Crystal record: HfSnS2Te2 (Pm)

The starting structure is that of HfS2 (P-3m1), with half of the S replaced by Te and half of the Hf replaced by Sn in one ordered arrangement.

How was it computed?
The geometry is from PBE+D3(BJ) (VASP, 450 eV cutoff) under symmetry constraints.

Computing times, on virtual CPUs of a shared server
Method | k-points | One run
PBE+D3(BJ) (VASP) | 6×10×6 | 4.5 min on 1 CPU
One run is the wall time to compute the 6-atom cell from scratch, at fixed geometry with those k-points, plus any analysis of its bands, orbitals and charges, which differs between methods.

The density of states is a broadened average over interpolated bands, and can be 20% or more from the value at the Fermi level itself. The formation energy's elemental references include the S8 molecule.

Where are the atoms?
The crystal is monoclinic (Pm). Its primitive cell in POSCAR format:
HfSnS2Te2
1.0
6.3773 0 -0.0757
0 3.7376 0
-0.0796 0 6.8123
S Sn Te Hf
2 1 2 1
Direct
0.7584 0 0.6656
0.7627 0.5 0.1673
0.0035 0 0.0101
0.2738 0.5 0.7973
0.2642 0 0.3627
0.9374 0.5 0.497

What does the calculation predict?
Property | PBE+D3(BJ)
Formation energy (eV/atom) | −0.738
Volume per atom (Å³) | 27.06
Density of states at E_F (states/eV per atom) | 0.28

It has no band gap in PBE+D3(BJ).